Relaxed structures: FeC6N6H8O2

In FeC6N6H8O2, one N atom in 12 (next to 2 C) was replaced by Si or S. All runs used one cell of 46 atoms, in which the atoms and the lattice relaxed.

FeC6N6H8O2 (C2/m), spin-polarized, relaxed in r2SCAN+rVV10:
{"group": "C2/m", "cell": {"a": 11.929, "b": 7.385, "c": 6.341, "beta": 119.97}, "sites": [["C", "4i", 0.2321, 0, 0.8818], ["C", "8j", 0.083, 0.3473, 0.3531], ["Fe", "2a", 0, 0, 0], ["H", "4i", 0.1477, 0, 0.6998], ["H", "4i", 0.2412, 0.5, 0.7786], ["H", "8j", 0.2101, 0.3786, 0.0943], ["N", "4i", 0.1242, 0.5, 0.4694], ["N", "8j", 0.0518, 0.2045, 0.2642], ["O", "4i", 0.1867, 0, 0.0521]]}

Si substituting for N (next to 2 C) in FeC6N6H8O2 (C2/m), 1 in 12, spin-polarized, relaxed in r2SCAN+rVV10:
46
Lattice="-2.8799 -3.6906 -5.5312 -2.8799 3.6906 -5.5312 9.9976 -3.6906 -5.8581" pbc="T T T"
H 3.596 -3.691 -12.799
N 1.063 -2.177 -12.573
H -2.434 -0.892 -12.278
C 4.039 -3.691 -11.804
H 4.655 -4.585 -11.683
H 4.655 -2.796 -11.683
Fe 6.84 0 -11.279
Fe 0.882 -3.691 -11.115
O 2.963 -3.691 -10.858
H 3.068 -0.897 -10.672
C 3.678 0 -10.534
H -3.396 0 -10.329
H 3.295 -3.691 -9.934
N 6.828 -5.879 -9.81
N 6.828 -1.503 -9.81
N 0.735 -2.182 -9.653
H 4.101 0 -9.531
C 6.896 -4.82 -9.325
C 6.896 -2.562 -9.325
C 0.93 -1.126 -9.197
C 0.93 1.126 -9.197
N 6.988 -3.691 -8.688
Si -2.122 0 -8.628
N 1.196 0 -8.599
N 3.744 -3.691 -8.186
H -0.796 -3.691 -7.651
C 3.855 -4.816 -7.539
C 3.855 -2.565 -7.539
C -2.815 -1.311 -7.527
C -2.815 1.311 -7.527
N 3.943 -1.514 -7.042
H 7.337 -3.691 -6.86
N -3.122 -2.222 -6.868
N -3.122 2.222 -6.868
C -0.186 -3.691 -6.753
H 1.421 0 -6.826
H 0.446 -2.799 -6.747
O 7.645 -3.691 -5.93
O 1.671 0 -5.875
O -1.066 -3.691 -5.627
H -0.085 -0.894 -5.19
H -0.085 0.894 -5.19
H 5.948 -2.794 -5.141
C 0.525 0 -5.025
N 3.615 -1.509 -4.121
H 0.883 0 -3.997

Si substituting for N (next to 2 C) in FeC6N6H8O2 (C2/m), 1 in 12, spin-polarized, relaxed in rVV10:
46
Lattice="-2.97 -3.7183 -5.5289 -2.97 3.7183 -5.5289 10.1568 -3.7183 -5.7758" pbc="T T T"
H 3.587 -3.718 -12.783
N 1.034 -2.2 -12.534
H -2.58 -0.897 -12.224
C 4.046 -3.718 -11.789
H 4.666 -4.618 -11.672
H 4.666 -2.818 -11.672
Fe 6.869 0 -11.22
Fe 0.856 -3.718 -11.066
O 2.967 -3.718 -10.818
H 3.059 -0.902 -10.598
C 3.672 0 -10.465
H -3.571 0 -10.266
H 3.312 -3.718 -9.886
N 6.843 -5.932 -9.731
N 6.843 -1.505 -9.731
N 0.698 -2.206 -9.595
H 4.111 0 -9.461
C 6.924 -4.859 -9.256
C 6.924 -2.577 -9.256
C 0.889 -1.137 -9.145
C 0.889 1.137 -9.145
N 7.031 -3.718 -8.624
Si -2.176 0 -8.64
N 1.162 0 -8.551
N 3.768 -3.718 -8.135
H -0.851 -3.718 -7.617
C 3.899 -4.855 -7.495
C 3.899 -2.582 -7.495
C -2.896 -1.318 -7.539
C -2.896 1.318 -7.539
N 4.003 -1.518 -7.005
N -3.221 -2.242 -6.89
N -3.221 2.242 -6.89
H 7.411 -3.718 -6.821
H 1.442 0 -6.787
C -0.245 -3.718 -6.709
H 0.39 -2.821 -6.696
O 7.733 -3.718 -5.883
O 1.707 0 -5.828
O -1.149 -3.718 -5.581
H 6.029 -2.816 -5.069
H -0.059 -0.899 -5.121
H -0.059 0.899 -5.121
C 0.554 0 -4.957
N 3.668 -1.512 -4.066
H 0.924 0 -3.928

S substituting for N (next to 2 C) in FeC6N6H8O2 (C2/m), 1 in 12, spin-polarized, relaxed in r2SCAN+rVV10:
46
Lattice="-2.7891 -3.6775 -5.5684 -2.7891 3.6775 -5.5684 9.6575 -3.6775 -5.8787" pbc="T T T"
H 3.502 -3.678 -12.884
N 0.976 -2.171 -12.688
H -2.127 -0.894 -12.104
C 3.933 -3.678 -11.884
H 4.549 -4.572 -11.756
H 4.549 -2.783 -11.756
Fe 6.656 0 -11.331
Fe 0.763 -3.678 -11.23
O -3.705 0 -11.084
O 2.843 -3.678 -10.952
H 2.917 -0.897 -10.74
C 3.525 0 -10.605
H -3.239 0 -10.216
H 3.159 -3.678 -10.023
N 6.64 -5.86 -9.837
N 0.578 -2.176 -9.767
N 6.64 -1.495 -9.837
H 3.957 0 -9.606
C 6.69 -4.805 -9.343
C 6.69 -2.55 -9.343
C 0.78 -1.124 -9.303
C 0.78 1.124 -9.303
N 6.741 -3.678 -8.698
N 1.053 0 -8.708
S -2.179 0 -8.49
N 3.542 -3.678 -8.267
C -2.549 -1.598 -7.784
C -2.549 1.598 -7.784
C 3.666 -4.801 -7.62
C 3.666 -2.554 -7.62
H -0.52 -3.678 -7.522
N 3.765 -1.506 -7.119
H 7.078 -3.678 -6.905
N -2.939 -2.234 -6.871
H 1.231 0 -6.944
N -2.939 2.234 -6.871
C 0.033 -3.678 -6.587
H 0.662 -2.784 -6.536
O 7.393 -3.678 -5.974
O 1.48 0 -5.992
H -0.272 -0.894 -5.294
H -0.272 0.894 -5.294
H 5.706 -2.78 -5.172
C 0.339 0 -5.132
N 3.367 -1.502 -4.198
H 0.706 0 -4.108
